Tetragonal La2NiAl8 from first principles

La2NiAl8 was modelled from La2FeAl8 (P4/mmm; itself made from Lu2FeGa8 by substitution) by replacing Fe by Ni.

The geometry is from PBE (VASP, 500 eV cutoff) under symmetry constraints. Single-point runs followed with r2SCAN+rVV10 (VASP). Values from the machine-learned potential MACE-MPA-0 follow a separate relaxation.

Computing times, on virtual CPUs of a shared server
Method | k-points | One run
PBE (VASP) | 8×8×3 | 3.5 min on 2 CPUs
r2SCAN+rVV10 (VASP) | 8×8×3 | 13 min on 4 CPUs
MACE-MPA-0 | n/a | under 1 s on 1 CPU
One run is the wall time to compute the 11-atom cell from scratch, at fixed geometry with those k-points, plus any analysis of its bands, orbitals and charges, which differs between methods.

The density of states is a broadened average over interpolated bands, and can be 20% or more from the value at the Fermi level itself. The properties listed below are for a state with no moment on Ni.

Property | Method and value
Formation energy (eV/atom) | PBE gives −0.359, MACE-MPA-0 gives −0.363
Volume per atom (Å³) | PBE gives 19.98, MACE-MPA-0 gives 19.96
Bulk modulus (GPa) | MACE-MPA-0 gives 68
Density of states within 0.4 eV of E_F (states/eV per atom) | PBE gives 0.40, r2SCAN+rVV10 gives 0.35

It has no band gap in PBE, and the states at the Fermi level are mainly La d, Al p and Ni d. PBE in the program GPAW has no result, as it didn't converge within the allowed steps. PBEsol in the program GPAW has no result, as it didn't converge within the allowed steps.

At 0 K, MACE-MPA-0 finds it unstable, with imaginary vibration in a supercell of 44 atoms (down to 83i cm⁻¹).

The crystal is tetragonal (P4/mmm). Its primitive cell in extended XYZ format, in Å:
11
Lattice="4.3681 0 0 0 4.3681 0 0 0 11.5187" pbc="T T T"
Al 2.184 0 10.203
Al 0 2.184 10.203
Al 2.184 0 1.316
Al 0 2.184 1.316
Al 2.184 0 5.759
Al 0 2.184 5.759
Al 2.184 2.184 8.116
Al 2.184 2.184 3.402
Ni 0 0 0
La 0 0 8.005
La 0 0 3.514